Relaxed structures: AlBN2

Superlattices of AlBN2 and ScBN2 were built with (0001) interfaces. Each has n planes of Al and then n of Sc, and n was varied. Each stands free: its atoms and lattice relaxed, so the two kinds of layer share one in-plane lattice. The two pure crystals are given unstrained, in the same structure.

ScAlB2N4 (P3m1), 1 + 1 superlattice, unstable to distortion according to a learned potential, relaxed in PBEsol (VASP):
{"group": "P3m1", "cell": {"a": 2.922, "c": 9.73}, "sites": [["Al", "1b", "1/3", "2/3", 0.7469], ["B", "1c", "2/3", "1/3", 0.5209], ["B", "1c", "2/3", "1/3", 0.9947], ["N", "1b", "1/3", "2/3", 0.4686], ["N", "1b", "1/3", "2/3", 0.9422], ["N", "1c", "2/3", "1/3", 0.1486], ["N", "1c", "2/3", "1/3", 0.6774], ["Sc", "1b", "1/3", "2/3", 0.2506]]}

ScAlB2N4 (P3m1), 2 + 2 superlattice, unstable to distortion according to a learned potential, relaxed in PBEsol (VASP):
{"group": "P3m1", "cell": {"a": 2.921, "c": 19.462}, "sites": [["Al", "1b", "1/3", "2/3", 0.6298], ["Al", "1b", "1/3", "2/3", 0.8671], ["B", "1c", "2/3", "1/3", 0.2537], ["B", "1c", "2/3", "1/3", 0.5168], ["B", "1c", "2/3", "1/3", 0.7541], ["B", "1c", "2/3", "1/3", 0.991], ["N", "1b", "1/3", "2/3", 0.228], ["N", "1b", "1/3", "2/3", 0.4906], ["N", "1b", "1/3", "2/3", 0.7274], ["N", "1b", "1/3", "2/3", 0.9648], ["N", "1c", "2/3", "1/3", 0.068], ["N", "1c", "2/3", "1/3", 0.3306], ["N", "1c", "2/3", "1/3", 0.595], ["N", "1c", "2/3", "1/3", 0.8322], ["Sc", "1b", "1/3", "2/3", 0.119], ["Sc", "1b", "1/3", "2/3", 0.3817]]}

ScAlB2N4 (P3m1), 3 + 3 superlattice, unstable to distortion according to a learned potential, relaxed in PBEsol (VASP):
{"group": "P3m1", "cell": {"a": 2.921, "c": 29.194}, "sites": [["Al", "1b", "1/3", "2/3", 0.5907], ["Al", "1b", "1/3", "2/3", 0.749], ["Al", "1b", "1/3", "2/3", 0.9072], ["B", "1c", "2/3", "1/3", 0.1649], ["B", "1c", "2/3", "1/3", 0.3401], ["B", "1c", "2/3", "1/3", 0.5154], ["B", "1c", "2/3", "1/3", 0.6736], ["B", "1c", "2/3", "1/3", 0.8318], ["B", "1c", "2/3", "1/3", 0.9898], ["N", "1b", "1/3", "2/3", 0.1478], ["N", "1b", "1/3", "2/3", 0.3229], ["N", "1b", "1/3", "2/3", 0.498], ["N", "1b", "1/3", "2/3", 0.6558], ["N", "1b", "1/3", "2/3", 0.814], ["N", "1b", "1/3", "2/3", 0.9723], ["N", "1c", "2/3", "1/3", 0.0411], ["N", "1c", "2/3", "1/3", 0.2162], ["N", "1c", "2/3", "1/3", 0.3913], ["N", "1c", "2/3", "1/3", 0.5676], ["N", "1c", "2/3", "1/3", 0.7257], ["N", "1c", "2/3", "1/3", 0.8839], ["Sc", "1b", "1/3", "2/3", 0.0751], ["Sc", "1b", "1/3", "2/3", 0.2503], ["Sc", "1b", "1/3", "2/3", 0.4254]]}
